Relaxed structures: C

In pure C, a fraction x of the C atoms was replaced by Ge. Every composition used one cell of 8 atoms, and the atoms and the lattice relaxed.

GeC3 (P-4m2), relaxed in r2SCAN (VASP):
{"group": "P-4m2", "cell": {"a": 2.853, "c": 4.231}, "sites": [["C", "1d", 0, 0, 0.5], ["C", "2g", 0, 0.5, 0.7029], ["Ge", "1b", 0.5, 0.5, 0]]}

GeC3 (P-4m2), relaxed in LDA (CP2K):
{"group": "P-4m2", "cell": {"a": 2.814, "c": 4.17}, "sites": [["C", "1d", 0, 0, 0.5], ["C", "2g", 0, 0.5, 0.7026], ["Ge", "1b", 0.5, 0.5, 0]]}

GeC (F-43m), relaxed in LDA (VASP):
{"group": "F-43m", "cell": {"a": 4.567}, "sites": [["C", "4d", 0.25, 0.25, 0.75], ["Ge", "4b", 0, 0, 0.5]]}

GeC (F-43m), relaxed in LAK (VASP):
{"group": "F-43m", "cell": {"a": 4.631}, "sites": [["C", "4d", 0.25, 0.25, 0.75], ["Ge", "4b", 0, 0, 0.5]]}

Ge7C (P-43m), relaxed in r2SCAN (VASP):
{"group": "P-43m", "cell": {"a": 5.409}, "sites": [["C", "1a", 0, 0, 0], ["Ge", "3c", 0, 0.5, 0.5], ["Ge", "4e", 0.2258, 0.2258, 0.2258]]}

Ge7C (P-43m), relaxed in LDA (CP2K):
{"group": "P-43m", "cell": {"a": 5.323}, "sites": [["C", "1a", 0, 0, 0], ["Ge", "3c", 0, 0.5, 0.5], ["Ge", "4e", 0.2255, 0.2255, 0.2255]]}
